Crystal record: ScPb2SbO6 (P4/mmm)

This crystal was modelled from ScPb2TaO6 (Fm-3m) by replacing Ta by Sb, then rearranging the Sc and Sb atoms into a pattern of space group P4/mmm.

The geometry is from PBEsol (VASP, 520 eV cutoff) under symmetry constraints. Single-point runs followed with the hybrid HSE06 (VASP). Values from the machine-learned potential MACE-MPA-0 follow a separate relaxation.

Computing times, on virtual CPUs of a shared server
Method | k-points | One run
PBEsol (VASP) | 5×5×7 | 95 s on 1 CPU
SCAN (VASP) | 5×5×7 | 3.9 min on 1 CPU
HSE06 (VASP) | 3×3×4 | 8.1 min on 4 CPUs
MACE-MPA-0 | n/a | under 1 s on 1 CPU
One run is the wall time to compute the 10-atom cell from scratch, at fixed geometry with those k-points, plus any analysis of its bands, orbitals and charges, which differs between methods.

A machine-learned potential finds that this structure, once disturbed, distorts and gains at least 16 meV per atom. Spin-orbit coupling is left out of the properties listed below, though the crystal holds Pb.

The crystal is tetragonal (P4/mmm). Its primitive cell in POSCAR format:
ScPb2SbO6
1.0
4.0446 0 4.0446
4.0446 0 -4.0446
0 4.069 0
O Sc Sb Pb
6 1 1 2
Direct
0.7466 0.2534 0
0.2636 0.7364 0
0.0051 0.9949 0.5
0.5051 0.4949 0.5
0.2636 0.2534 0
0.7466 0.7364 0
0.0051 0.9949 0
0.5051 0.4949 0
0.5051 0.9949 0.5
0.0051 0.4949 0.5

Property | Method and value
Band gap (eV) | PBEsol gives 2.17, HSE06 gives 3.39
Formation energy (eV/atom) | PBEsol gives −1.910, MACE-MPA-0 gives −1.960
Volume per atom (Å³) | PBEsol gives 13.31, MACE-MPA-0 gives 13.84
Bulk modulus (GPa) | PBEsol gives 158, MACE-MPA-0 gives 142
Harmonic-mean electron mass (m_e) | PBEsol gives 0.287
Harmonic-mean hole mass (m_e) | PBEsol gives 0.59

In PBEsol the gap is direct; the valence edge is mainly O p and Pb s; the conduction edge is mainly Pb p and O s.

At 0 K, PBEsol finds it unstable, with imaginary vibration at the zone centre (down to 141i cm⁻¹).